Orthorhombic SrPbHfRuO6 from first principles

SrPbHfRuO6 was modelled from Sr2HfRuO6 (P4/mmm; itself made from SrRuO3 by substitution) by replacing 50% of the Sr by Pb in an ordered pattern.

Structure relaxed by PBE in the program VASP. Relaxed separately: the machine-learned potential MACE-MPA-0.

Computing times, on virtual CPUs of a shared server
Method | k-points | One run
PBE (VASP) | 6×6×8 | 4.1 min on 4 CPUs
MACE-MPA-0 | n/a | under 1 s on 1 CPU
One run is the wall time to compute the 10-atom cell from scratch, at fixed geometry with those k-points, plus any analysis of its bands, orbitals and charges, which differs between methods.

A machine-learned potential finds that this structure, once disturbed, distorts and gains at least 20 meV per atom. The density of states is a broadened average over interpolated bands, and can be 20% or more from the value at the Fermi level itself. PBE often misses the gap of magnetic compounds like this one. The spins were started parallel, and another order may lie lower.

{"space_group": "Pmmm (No. 47)", "abc_angstrom": [4.066, 5.699, 5.769], "angles": [90, 90, 90], "sites": [["O", "4u", 0, 0.2482, 0.243], ["O", "1b", 0.5, 0, 0], ["O", "1h", 0.5, 0.5, 0.5], ["Pb", "1d", 0.5, 0, 0.5], ["Sr", "1f", 0.5, 0.5, 0], ["Ru", "1a", 0, 0, 0], ["Hf", "1g", 0, 0.5, 0.5]]}

At 0 K, MACE-MPA-0 finds it unstable, with imaginary vibration at the zone centre (down to 119i cm⁻¹).

Property | Method and value
Formation energy (eV/atom) | PBE gives −2.169, MACE-MPA-0 gives −2.294
Spin moment per atom (μB) | PBE gives 0.19
Volume per atom (Å³) | PBE gives 13.37, MACE-MPA-0 gives 13.51
Density of states within 0.4 eV of E_F (states/eV per atom) | PBE gives 0.29

It has no band gap in PBE, and the states at the Fermi level are mainly Ru d and O p. In Quantum ESPRESSO, PBE converged to another spin state. Local-orbital LDA in the program SIESTA disagrees on the spin moment per atom, giving 0.00 μB.